Computed properties of PrCrS3 (Pm-3m)

PrCrS3 was built from LaCrO3 (Pm-3m) by replacing La by Pr, then replacing O by S.

Structure relaxed by PBEsol in the program VASP.

Computing times, on virtual CPUs of a shared server
Method | k-points | One run
PBEsol (VASP) | 7×7×7 | 2.9 min on 6 CPUs
One run is the wall time to compute the 10-atom cell from scratch, at fixed geometry with those k-points, plus any analysis of its bands, orbitals and charges, which differs between methods.

A machine-learned potential finds that this structure, once disturbed, distorts and gains at least 284 meV per atom. The density of states is a broadened average over interpolated bands, and can be 20% or more from the value at the Fermi level itself. The formation energy's elemental references include the S8 molecule. PBEsol: Without U the 4f levels lie too near the Fermi level. Bulk PrCrS3 was computed with one antiparallel order, which can lower its symmetry. At its relaxed geometry under PBEsol, the parallel order ends about 35 meV per magnetic atom higher, and no other order was tried.

Cubic, Pm-3m (No. 221), with a = 4.545 Å
S 3d (0, 0, 1/2)
Cr 1a (0, 0, 0)
Pr 1b (1/2, 1/2, 1/2)

Property | PBEsol
Formation energy (eV/atom) | −1.140
Volume per atom (Å³) | 18.78
Density of states within 0.4 eV of E_F (states/eV per atom) | 1.56

It has no band gap in PBEsol, and the states at the Fermi level are mainly Pr f.